Monoclinic LuTaS2Se2 from first principles

LuTaS2Se2 was modelled from InTaS2Se2 (Pm; itself made from SnSe2 by substitution) by replacing In by Lu.

How was it computed?
We optimised the atoms and lattice with plane-wave r2SCAN+D3(BJ) in VASP, keeping the symmetry. We then ran LDA (GPAW) on the result. For comparison we relaxed it with PBE+D3(BJ) (VASP).

Computing times, on virtual CPUs of a shared server
Method | k-points | One run
r2SCAN+D3(BJ) (VASP) | 6×10×6 | not given
r2SCAN+D3(BJ) (GPAW) | 6×10×6 | 4.5 min on 8 CPUs
PBE+D3(BJ) (VASP) | 6×10×6 | not given
LDA (GPAW) | 6×10×6 | 3.4 min on 4 CPUs
r2SCAN (VASP) | 6×10×6 | not given
One run is the wall time to compute the 6-atom cell from scratch, at fixed geometry with those k-points, plus any analysis of its bands, orbitals and charges, which differs between methods.

The density of states is a broadened average over interpolated bands, and can be 20% or more from the value at the Fermi level itself. The formation energy's elemental references include the S8 molecule.

Where are the atoms?
Monoclinic, Pm (No. 6), with a = 5.946 Å, b = 3.667 Å, c = 6.494 Å, β = 90.5°
S 1b (0.238, 1/2, 0.858), 1a (0.248, 0, 0.304)
Se 1a (0.744, 0, 0.687), 1b (0.741, 1/2, 0.153)
Lu 1b (0.019, 1/2, 0.499)
Ta 1a (0.009, 0, 0.000)

What does the calculation predict?
Property | r2SCAN+D3(BJ) | PBE+D3(BJ) | LDA
Band gap (eV) | 0.05 | 0.00 | 0.00
Formation energy (eV/atom) | −1.459 | −1.265 | n/a
Volume per atom (Å³) | 23.59 | 22.62 | n/a
Density of states at E_F (states/eV per atom) | n/a | 0.13 | 0.13